Relaxed structures: Zr2Ta4C5Si

One point defect at a time was put into Zr2Ta4C5Si: C vacancy (site 1 of 5); Ta vacancy (6-fold site). The perfect cell has 24 atoms. Its lattice was held, and the atoms relaxed.

Zr2Ta4C5Si (Pm), relaxed in r2SCAN:
{"group": "Pm", "cell": {"a": 5.619, "b": 3.211, "c": 8.642, "beta": 96.26}, "sites": [["C", "1a", 0.4872, 0, 0.5056], ["C", "1a", 0.8603, 0, 0.8103], ["C", "1b", 0.3792, 0.5, 0.826], ["C", "1b", 0.6209, 0.5, 0.2128], ["C", "1b", 0.9853, 0.5, 0.4992], ["Si", "1a", 0.0778, 0, 0.1569], ["Ta", "1a", 0.7776, 0, 0.3673], ["Ta", "1b", 0.0645, 0.5, 0.9278], ["Ta", "1b", 0.311, 0.5, 0.3612], ["Ta", "1b", 0.6744, 0.5, 0.6675], ["Zr", "1a", 0.1821, 0, 0.6521], ["Zr", "1a", 0.5798, 0, 0.0132]]}

Zr2Ta4C5Si (Pm), relaxed in PBEsol:
{"group": "Pm", "cell": {"a": 5.568, "b": 3.188, "c": 8.614, "beta": 96.38}, "sites": [["C", "1a", 0.3812, 0, 0.8254], ["C", "1a", 0.6235, 0, 0.2102], ["C", "1a", 0.9849, 0, 0.5], ["C", "1b", 0.4865, 0.5, 0.5067], ["C", "1b", 0.8605, 0.5, 0.8108], ["Si", "1b", 0.0759, 0.5, 0.1576], ["Ta", "1a", 0.0651, 0, 0.9284], ["Ta", "1a", 0.3089, 0, 0.3635], ["Ta", "1a", 0.6753, 0, 0.666], ["Ta", "1b", 0.7762, 0.5, 0.3672], ["Zr", "1b", 0.1824, 0.5, 0.6534], ["Zr", "1b", 0.5796, 0.5, 0.0108]]}

A neutral C vacancy (site 1 of 5) in Zr2Ta4C5Si (Pm), 24-atom cell, relaxed in r2SCAN:
23
Lattice="0 -6.422 0 5.6102 -3.211 -0.3189 -0.4532 3.211 8.6302" pbc="T T T"
Zr 2.379 -4.889 -0.134
Zr 2.379 -1.533 -0.134
Ta 5.239 -6.422 0.285
Ta 5.185 -3.211 0.329
C 3.384 -6.422 1.28
C 3.368 -3.211 1.309
C 0.694 -4.823 1.588
C 0.694 -1.599 1.588
Zr 4.423 -4.815 2.71
Zr 4.423 -1.607 2.71
Ta 1.687 -3.211 2.752
Ta 1.667 0 2.778
C 2.651 -4.805 4.1
C 2.651 -1.617 4.1
C -0.129 -3.211 4.312
C -0.121 0 4.352
Ta 3.638 -6.422 5.215
Ta 0.919 -4.753 5.346
Ta 3.562 -3.211 5.329
Ta 0.919 -1.669 5.346
C 1.78 -3.211 6.686
Si 4.821 -4.859 6.965
Si 4.821 -1.563 6.965

A neutral C vacancy (site 1 of 5) in Zr2Ta4C5Si (Pm), 24-atom cell, relaxed in PBEsol:
23
Lattice="0 -6.3762 0 5.5581 -3.1881 -0.3237 -0.458 3.1881 8.6019" pbc="T T T"
Zr 2.358 -4.85 -0.117
Zr 2.358 -1.526 -0.117
Ta 5.183 -6.376 0.274
Ta 5.134 -3.188 0.322
C 3.34 -6.376 1.284
C 3.325 -3.188 1.306
C 0.685 -4.788 1.578
C 0.685 -1.588 1.578
Zr 4.379 -4.781 2.689
Zr 4.379 -1.595 2.689
Ta 1.66 -3.188 2.755
Ta 1.645 0 2.778
C 2.626 -4.77 4.075
C 2.626 -1.606 4.075
C -0.129 -3.188 4.286
C -0.128 0 4.331
Ta 3.602 -6.376 5.178
Ta 0.912 -4.72 5.328
Ta 3.544 -3.188 5.287
Ta 0.912 -1.656 5.328
C 1.733 -3.188 6.687
Si 4.778 -4.831 6.934
Si 4.778 -1.545 6.934

A neutral Ta vacancy (6-fold site) in Zr2Ta4C5Si (Pm), 24-atom cell, relaxed in r2SCAN:
23
Lattice="0 -6.422 0 5.6102 -3.211 -0.3189 -0.4532 3.211 8.6302" pbc="T T T"
Ta 5.311 -6.422 0.084
Ta 5.441 -3.211 0.522
C 3.629 -6.422 1.084
C 3.488 -3.211 1.328
C 0.736 -4.71 1.535
C 0.736 -1.712 1.535
Zr 4.391 -4.835 2.725
Zr 4.391 -1.587 2.725
Ta 1.654 -3.211 2.759
C 5.301 -3.211 4.14
C 2.624 -4.726 4.177
C 2.624 -1.696 4.177
C -0.153 -3.211 4.255
Ta 3.443 -6.422 5.128
Ta 0.903 -4.842 5.39
Ta 0.903 -1.58 5.39
Ta 3.562 -3.211 5.491
C 1.651 -3.211 6.711
C 1.755 0 6.721
Si 4.681 -5.139 6.98
Si 4.681 -1.283 6.98
Zr 2.035 -1.612 8.401
Zr 2.035 1.612 8.401

A neutral Ta vacancy (6-fold site) in Zr2Ta4C5Si (Pm), 24-atom cell, relaxed in PBEsol:
23
Lattice="0 -6.3762 0 5.5581 -3.1881 -0.3237 -0.458 3.1881 8.6019" pbc="T T T"
Ta 5.263 -6.376 0.089
Ta 5.379 -3.188 0.507
C 3.574 -6.376 1.094
C 3.44 -3.188 1.32
C 0.73 -4.687 1.54
C 0.73 -1.689 1.54
Zr 4.349 -4.799 2.7
Zr 4.349 -1.577 2.7
Ta 1.639 -3.188 2.765
C 2.596 -4.695 4.143
C 5.251 -3.188 4.106
C 2.596 -1.681 4.143
C -0.157 -3.188 4.242
Ta 3.426 -6.376 5.091
Ta 0.893 -4.808 5.366
Ta 0.893 -1.568 5.366
Ta 3.528 -3.188 5.457
C 1.595 -3.188 6.708
C 1.743 0 6.706
Si 4.648 -5.095 6.948
Si 4.648 -1.281 6.948
Zr 1.998 -1.595 8.384
Zr 1.998 1.595 8.384
